Computed properties of YPd2Sn2 (P4/nmm)

The starting structure is a calculated one from the Alexandria database (agm002323594).

The geometry is from r2SCAN (our DFT code, 500 eV cutoff) under symmetry constraints. Single-point runs followed with rev-vdW-DF2 (VASP). Values from PBEsol (our DFT code) and the machine-learned potential PET-OMat-S follow a separate relaxation.

Computing times, on virtual CPUs of a shared AMD EPYC server
Method | k-points | One run
r2SCAN (our DFT code) | 8×8×3 | 47 s on 1 CPU
r2SCAN (VASP) | 8×8×3 | not given
PBEsol (our DFT code) | 8×8×3 | 35 s on 1 CPU
rev-vdW-DF2 (VASP) | 8×8×3 | not given
r2SCAN+SOC (our DFT code) | 8×8×3 | 2.4 min on 4 CPUs
HSE06 (our DFT code) | 8×8×3 | 49 s on 8 CPUs
PET-OMat-S | n/a | under 1 s on 1 CPU
One run is the wall time to compute the 10-atom cell from scratch, at fixed geometry with those k-points, plus any analysis of its bands, orbitals and charges, which differs between methods.

The density of states is a broadened average over interpolated bands, and can be 20% or more from the value at the Fermi level itself.

The crystal is tetragonal (P4/nmm). Its primitive cell in fractional coordinates:
a, b, c = 4.448, 4.448, 10.92 Å; α, β, γ = 90°, 90°, 90°
Y 0.5 0 0.2382
Y 0 0.5 0.7618
Pd 0 0 0
Pd 0.5 0.5 0
Pd 0.5 0 0.6354
Pd 0 0.5 0.3646
Sn 0 0 0.5
Sn 0.5 0.5 0.5
Sn 0.5 0 0.8699
Sn 0 0.5 0.1301

At 0 K, PBEsol finds no imaginary vibration at the zone centre.

Formation energy (eV/atom): r2SCAN gives −0.747, PBEsol gives −0.750, PET-OMat-S gives −0.711
Volume per atom (Å³): r2SCAN gives 21.61, PBEsol gives 21.14, PET-OMat-S gives 22.00
Bulk modulus (GPa): PBEsol gives 106, PET-OMat-S gives 93
Density of states at E_F (states/eV per atom): r2SCAN gives 0.49, PBEsol gives 0.55, rev-vdW-DF2 gives 0.55
Highest phonon at Γ (cm⁻¹): PBEsol gives 233, PET-OMat-S gives 220

It has no band gap in r2SCAN. It has none in HSE06 either.